Magnetic moments of YCr6Ge6 (P6/mmm)

The starting structure is Materials Project mp-1104027.

VASP relaxed the atoms and the lattice in PBE, with PBE PAW potentials (Cr_pv, Ge_d, Y_sv), a 520 eV cutoff, Gaussian smearing of 0.1 eV and 6×6×3 k-points along the computed cell's own vectors. The spins are collinear and spin–orbit coupling is left out, so no moment has an orbital part. An atom's moment is the part within a sphere round it, so the atoms' moments needn't add up to the cell's.

Computing times, on virtual CPUs of a shared server
Method | k-points | Work | Runs | Total CPU time
PBE (VASP) | 6×6×3 | 1 cell of 13 atoms, relaxed | 5 | 3.8 h
A total includes any relaxation, mostly from another method's geometry, and further runs for band edges, spin states, other properties or references, whose cells and meshes can differ.

The PBE formation energy is against the pure elements, each relaxed by the same method, and has no fitted corrections. In a test on known compounds, such values lay typically 0.05 eV per atom from measured enthalpies, and over 0.18 in one case of ten. It doesn't show whether the crystal is stable against other compounds.

The crystal is hexagonal (P6/mmm). Its 13-atom cell in extended XYZ format, in Å:
13
Lattice="5.1073 0 0 -2.5537 4.4231 0 0 0 8.3169" pbc="T T T"
Cr 1.277 2.212 6.235
Cr 2.554 0 6.235
Cr -1.277 2.212 6.235
Cr 1.277 2.212 2.082
Cr 2.554 0 2.082
Cr -1.277 2.212 2.082
Ge 2.554 1.474 0
Ge 0 2.949 0
Ge 2.554 1.474 4.158
Ge 0 2.949 4.158
Ge 0 0 5.439
Ge 0 0 2.878
Y 0 0 0

Spin moments in μB, in the same order of atoms:
PBE: 0.00 0.00 0.00 0.00 0.00 0.00 0.00 0.00 0.00 0.00 0.00 0.00 0.00

Property | Method and value
Net spin moment of the 13-atom cell | PBE gives 0.01 μB
Formation energy | PBE gives −0.190 eV/atom
Volume | PBE gives 14.45 Å³ per atom

In PBE the state given has no atom with a moment of 0.1 μB or more, and no gap or one of under 0.1 eV. Its spins started with sizes of 3 μB on Cr. The crystal was first relaxed from a start with parallel spins, and two other patterns of signs were then tried at that geometry. Both ended with much the same moments as the first. An order that wasn't tried may lie lower. The relaxation kept the symmetry of the atoms and their starting spins. Any distortions of under 0.02 Å were then averaged out.

The measured lattice constant a is 5.1688 Å (Ishii et al., 2013), while PBE gives 5.107 Å. The measured lattice constant c is 8.2793 Å (Ishii et al., 2013), while PBE gives 8.317 Å.